Relaxed structures: ZrVAl6

Shear strain was applied to ZrVAl6 between [110] and [001]. The strain is the decrease of the right angle between them, in hundredths of a radian. Only the atoms relaxed in the strained cells.

ZrVAl6 (P4/mmm), +0.75% shear strain between [110] and [001], spin-polarized, relaxed in PBEsol (VASP):
{"group": "C2/m", "cell": {"a": 5.689, "b": 5.689, "c": 7.823, "beta": 90.43}, "sites": [["Al", "2b", 0, 0.5, 0], ["Al", "2d", 0, 0.5, 0.5], ["Al", "8j", 0.2497, 0.2502, 0.2661], ["V", "2c", 0, 0, 0.5], ["Zr", "2a", 0, 0, 0]]}

ZrVAl6 (P4/mmm), +1.5% shear strain between [110] and [001], spin-polarized, relaxed in PBEsol (VASP):
{"group": "C2/m", "cell": {"a": 5.689, "b": 5.689, "c": 7.823, "beta": 90.86}, "sites": [["Al", "2b", 0, 0.5, 0], ["Al", "2d", 0, 0.5, 0.5], ["Al", "8j", 0.2494, 0.2505, 0.2661], ["V", "2c", 0, 0, 0.5], ["Zr", "2a", 0, 0, 0]]}

ZrVAl6 (P4/mmm), +2.25% shear strain between [110] and [001], spin-polarized, relaxed in PBEsol (VASP):
{"group": "C2/m", "cell": {"a": 5.69, "b": 5.689, "c": 7.824, "beta": 91.29}, "sites": [["Al", "2b", 0, 0.5, 0], ["Al", "2d", 0, 0.5, 0.5], ["Al", "8j", 0.2491, 0.2507, 0.2661], ["V", "2c", 0, 0, 0.5], ["Zr", "2a", 0, 0, 0]]}
